Crystal record: TiHfNbC3 (Imm2)

This crystal was built from TiTaNbC3 (Imm2; itself made from TaC by substitution) by replacing Ta by Hf.

VASP relaxed the cell in PBEsol, with PBE PAW potentials (C, Ti_sv, Nb_sv, Hf_pv), a 520 eV cutoff, Gaussian smearing of 0.1 eV. A copy was also relaxed with the machine-learned potential PET-OMat-S.

Computing times, on virtual CPUs of a shared server
Method | k-points | One run
PBEsol (VASP) | 13×13×13 | not given
r2SCAN (GPAW) | 13×13×13 | 18 min on 8 CPUs
PET-OMat-S | n/a | under 1 s on 1 CPU
One run is the wall time to compute the 6-atom cell from scratch, at fixed geometry with those k-points, plus any analysis of its bands, orbitals and charges, which differs between methods.

The formation energy's elemental references include diamond-cubic C. The plasma energy is the unscreened one, from the bands' slopes on the Fermi surface, which was sampled on a fine grid of its own, and not on the k-mesh. It is not the plasmon's energy, which is shifted by transitions between bands. Among metals that have been measured, Drude fits to optical data mostly come within 10% of such values for simple and noble metals. They are up to about 40% lower for transition metals and their compounds, and lower still for strongly correlated ones. The mean over directions is a root mean square. Spin-orbit coupling can matter with Hf: in tests on metals with 5d elements, it lowered the plasma energy by 5% typically and 17% at most. The product ρλ of resistivity and mean free path follows from the Fermi surface alone, which was sampled on a fine grid of its own, and not on the k-mesh. It assumes one mean free path λ for all electrons, and gives neither ρ nor λ by itself. The smaller it is, the less resistivity a thin film's or wire's surfaces add. As a guide to real films it is rough: among metals that have been measured, fits to resistivity against thickness match it for some, and are larger for most, at times tenfold. The mean over directions is a harmonic one. Spin-orbit coupling can matter with Hf: in tests on W and Pt, it raised ρλ by 10 to 25%.

The crystal is orthorhombic, Imm2 (No. 44), with a = 3.150 Å, b = 4.457 Å, c = 9.448 Å. Its sites are C 2b (0, 1/2, 0.002), 2b (0, 1/2, 0.328), 2b (1/2, 0, 0.170); Ti 2a (0, 0, 0.666); Nb 2a (0, 0, 0.333); Hf 2a (0, 0, 0.001).

Method | Formation energy (eV/atom) | Volume per atom (Å³) | Drude plasma energy (mean over directions), in eV | Resistivity times mean free path, ρλ (mean over directions), in 10⁻¹⁶ Ω m²
PBEsol | −0.868 | 11.05 | 5.18 | 11.8
PET-OMat-S | −0.808 | 11.39 | n/a | n/a

It has no band gap in PBEsol.

At 0 K, PET-OMat-S finds no imaginary vibration in a supercell of 24 atoms.